Relaxed structures: Ba2MnNiO6

A uniaxial stress strained Ba2MnNiO6 along [110]. Positive strain is tensile. The atoms and the rest of the lattice relaxed, so that the only stress is the imposed one.

Ba2MnNiO6 (P4/mmm), -1% uniaxial strain along [110], spin-polarized, relaxed in PBE (GPAW):
{"group": "Cmmm", "cell": {"a": 5.499, "b": 5.552, "c": 8.132}, "sites": [["Ba", "4k", 0, 0, 0.252], ["Mn", "2b", 0, 0.5, 0], ["Ni", "2c", 0, 0.5, 0.5], ["O", "4e", 0.25, 0.25, 0], ["O", "4f", 0.25, 0.25, 0.5], ["O", "4l", 0, 0.5, 0.2347]]}

Ba2MnNiO6 (P4/mmm), -0.5% uniaxial strain along [110], spin-polarized, relaxed in PBE (GPAW):
{"group": "Cmmm", "cell": {"a": 5.527, "b": 5.553, "c": 8.102}, "sites": [["Ba", "4k", 0, 0, 0.252], ["Mn", "2b", 0, 0.5, 0], ["Ni", "2c", 0, 0.5, 0.5], ["O", "4e", 0.25, 0.25, 0], ["O", "4f", 0.25, 0.25, 0.5], ["O", "4l", 0, 0.5, 0.2353]]}

Ba2MnNiO6 (P4/mmm), +0.5% uniaxial strain along [110], spin-polarized, relaxed in PBE (GPAW):
{"group": "Cmmm", "cell": {"a": 5.557, "b": 5.582, "c": 8.039}, "sites": [["Ba", "4k", 0, 0, 0.2523], ["Mn", "2b", 0, 0.5, 0], ["Ni", "2c", 0, 0.5, 0.5], ["O", "4e", 0.25, 0.25, 0], ["O", "4f", 0.25, 0.25, 0.5], ["O", "4l", 0, 0.5, 0.2369]]}

Ba2MnNiO6 (P4/mmm), +1% uniaxial strain along [110], spin-polarized, relaxed in PBE (GPAW):
{"group": "Cmmm", "cell": {"a": 5.559, "b": 5.61, "c": 8.007}, "sites": [["Ba", "4k", 0, 0, 0.2524], ["Mn", "2b", 0, 0.5, 0], ["Ni", "2c", 0, 0.5, 0.5], ["O", "4e", 0.25, 0.25, 0], ["O", "4f", 0.25, 0.25, 0.5], ["O", "4l", 0, 0.5, 0.2377]]}

Ba2MnNiO6 (P4/mmm), +1% uniaxial strain along [110], other dimensions held, spin-polarized, relaxed in PBE (GPAW):
{"group": "Cmmm", "cell": {"a": 5.555, "b": 5.61, "c": 8.068}, "sites": [["Ba", "4k", 0, 0, 0.252], ["Mn", "2b", 0, 0.5, 0], ["Ni", "2c", 0, 0.5, 0.5], ["O", "4e", 0.25, 0.25, 0], ["O", "4f", 0.25, 0.25, 0.5], ["O", "4l", 0, 0.5, 0.2361]]}
